Relaxed structures: Mg3HfTi2Pd6

In Mg3HfTi2Pd6, every Pd atom was replaced by Ni, Cu, Ag or Pt. Each began in the structure of Mg3HfTi2Pd6, and the atoms and the lattice relaxed within its symmetry.

Mg3HfTi2Pd6 (Cmmm), relaxed in r2SCAN:
{"group": "Cmmm", "cell": {"a": 4.488, "b": 13.471, "c": 6.544}, "sites": [["Hf", "2d", 0, 0, 0.5], ["Mg", "2a", 0, 0, 0], ["Mg", "4i", 0, 0.334, 0], ["Pd", "4l", 0, 0.5, 0.2613], ["Pd", "8n", 0, 0.1701, 0.266], ["Ti", "4j", 0, 0.3317, 0.5]]}

Mg3HfTi2Ni6 (Cmmm), relaxed in PBEsol:
{"group": "Cmmm", "cell": {"a": 4.274, "b": 12.839, "c": 6.192}, "sites": [["Hf", "2c", 0, 0.5, 0.5], ["Mg", "2b", 0, 0.5, 0], ["Mg", "4i", 0, 0.1661, 0], ["Ni", "4k", 0, 0, 0.2724], ["Ni", "8n", 0, 0.3272, 0.2803], ["Ti", "4j", 0, 0.1676, 0.5]]}

Mg3HfTi2Cu6 (Cmmm), spin-polarized, relaxed in PBEsol:
{"group": "Cmmm", "cell": {"a": 4.367, "b": 13.117, "c": 6.329}, "sites": [["Cu", "4l", 0, 0.5, 0.2625], ["Cu", "8n", 0, 0.1714, 0.27], ["Hf", "2d", 0, 0, 0.5], ["Mg", "2a", 0, 0, 0], ["Mg", "4i", 0, 0.3344, 0], ["Ti", "4j", 0, 0.3331, 0.5]]}

Mg3HfTi2Ag6 (Cmmm), spin-polarized, relaxed in PBEsol:
{"group": "Cmmm", "cell": {"a": 4.267, "b": 12.795, "c": 7.685}, "sites": [["Ag", "4k", 0, 0, 0.2482], ["Ag", "8n", 0, 0.3324, 0.2468], ["Hf", "2c", 0, 0.5, 0.5], ["Mg", "2b", 0, 0.5, 0], ["Mg", "4i", 0, 0.1659, 0], ["Ti", "4j", 0, 0.1725, 0.5]]}

Mg3HfTi2Pt6 (Cmmm), spin-polarized, relaxed in PBEsol:
{"group": "Cmmm", "cell": {"a": 4.109, "b": 12.339, "c": 7.413}, "sites": [["Hf", "2c", 0, 0.5, 0.5], ["Mg", "2b", 0, 0.5, 0], ["Mg", "4i", 0, 0.1661, 0], ["Pt", "4k", 0, 0, 0.2524], ["Pt", "8n", 0, 0.332, 0.2518], ["Ti", "4j", 0, 0.1734, 0.5]]}

Mg3HfTi2Ag6 (Cmmm), held on the lattice of Mg3HfTi2Pd6, spin-polarized, relaxed in r2SCAN:
{"group": "Cmmm", "cell": {"a": 4.487, "b": 13.468, "c": 6.546}, "sites": [["Ag", "4l", 0, 0.5, 0.2421], ["Ag", "8n", 0, 0.1686, 0.2425], ["Hf", "2d", 0, 0, 0.5], ["Mg", "2a", 0, 0, 0], ["Mg", "4i", 0, 0.3345, 0], ["Ti", "4j", 0, 0.3313, 0.5]]}

Mg3HfTi2Ag6 (Cmmm), held on the lattice of Mg3HfTi2Pd6, spin-polarized, relaxed in PBEsol:
{"group": "Cmmm", "cell": {"a": 4.429, "b": 13.279, "c": 6.586}, "sites": [["Ag", "4l", 0, 0.5, 0.2437], ["Ag", "8n", 0, 0.1686, 0.2443], ["Hf", "2d", 0, 0, 0.5], ["Mg", "2a", 0, 0, 0], ["Mg", "4i", 0, 0.3344, 0], ["Ti", "4j", 0, 0.3307, 0.5]]}
